Relaxed structures: Cr3GaC2

In Cr3GaC2, one Cr atom in 24 (6-fold site) was replaced by Mo or Sb. All runs used one cell of 48 atoms, in which the atoms and the lattice relaxed.

Mo substituting for Cr (6-fold site) in Cr3GaC2 (P63/mmc), 1 in 24, spin-polarized, relaxed in PBEsol:
{"group": "P-3m1", "cell": {"a": 5.746, "c": 17.037}, "sites": [["C", "2d", "1/3", "2/3", 0.0706], ["C", "2d", "1/3", "2/3", 0.4299], ["C", "6i", 0.1666, 0.3333, 0.5701], ["C", "6i", 0.1703, 0.3407, 0.9262], ["Cr", "1b", 0, 0, 0.5], ["Cr", "2d", "1/3", "2/3", 0.6268], ["Cr", "2d", "1/3", "2/3", 0.8694], ["Cr", "3e", 0, 0.5, 0], ["Cr", "3f", 0, 0.5, 0.5], ["Cr", "6i", 0.1666, 0.3333, 0.3732], ["Cr", "6i", 0.1689, 0.3377, 0.1297], ["Ga", "2c", 0, 0, 0.2515], ["Ga", "6i", 0.001, 0.5005, 0.2517], ["Mo", "1a", 0, 0, 0]]}

Mo substituting for Cr (6-fold site) in Cr3GaC2 (P63/mmc), 1 in 24, spin-polarized, relaxed in r2SCAN (doubtful):
{"group": "P-3m1", "cell": {"a": 5.946, "c": 17.124}, "sites": [["C", "2d", "1/3", "2/3", 0.0738], ["C", "2d", "1/3", "2/3", 0.4298], ["C", "6i", 0.1666, 0.3332, 0.5702], ["C", "6i", 0.1696, 0.3392, 0.9257], ["Cr", "1b", 0, 0, 0.5], ["Cr", "2d", "1/3", "2/3", 0.624], ["Cr", "2d", "1/3", "2/3", 0.8708], ["Cr", "3e", 0, 0.5, 0], ["Cr", "3f", 0, 0.5, 0.5], ["Cr", "6i", 0.1666, 0.3333, 0.3761], ["Cr", "6i", 0.167, 0.3341, 0.1323], ["Ga", "2c", 0, 0, 0.2535], ["Ga", "6i", 0.0018, 0.5009, 0.747], ["Mo", "1a", 0, 0, 0]]}

Sb substituting for Cr (6-fold site) in Cr3GaC2 (P63/mmc), 1 in 24, spin-polarized, relaxed in PBEsol (doubtful):
{"group": "P-3m1", "cell": {"a": 5.757, "c": 17.132}, "sites": [["C", "2d", "1/3", "2/3", 0.0698], ["C", "2d", "1/3", "2/3", 0.4305], ["C", "6i", 0.1669, 0.3337, 0.5694], ["C", "6i", 0.1713, 0.3427, 0.9238], ["Cr", "1b", 0, 0, 0.5], ["Cr", "2d", "1/3", "2/3", 0.6265], ["Cr", "2d", "1/3", "2/3", 0.8623], ["Cr", "3e", 0, 0.5, 0], ["Cr", "3f", 0, 0.5, 0.5], ["Cr", "6i", 0.1667, 0.3335, 0.3743], ["Cr", "6i", 0.1731, 0.3462, 0.1336], ["Ga", "2c", 0, 0, 0.2532], ["Ga", "6i", 0.004, 0.502, 0.2546], ["Sb", "1a", 0, 0, 0]]}

Sb substituting for Cr (6-fold site) in Cr3GaC2 (P63/mmc), 1 in 24, spin-polarized, relaxed in r2SCAN (doubtful):
{"group": "P-3m1", "cell": {"a": 5.969, "c": 17.225}, "sites": [["C", "2d", "1/3", "2/3", 0.0733], ["C", "2d", "1/3", "2/3", 0.4305], ["C", "6i", 0.1666, 0.3333, 0.5696], ["C", "6i", 0.1707, 0.3415, 0.923], ["Cr", "1b", 0, 0, 0.5], ["Cr", "2d", "1/3", "2/3", 0.6228], ["Cr", "2d", "1/3", "2/3", 0.8647], ["Cr", "3e", 0, 0.5, 0], ["Cr", "3f", 0, 0.5, 0.5], ["Cr", "6i", 0.1668, 0.3335, 0.3771], ["Cr", "6i", 0.1697, 0.3395, 0.1341], ["Ga", "2c", 0, 0, 0.2546], ["Ga", "6i", 0.0008, 0.5004, 0.2555], ["Sb", "1a", 0, 0, 0]]}
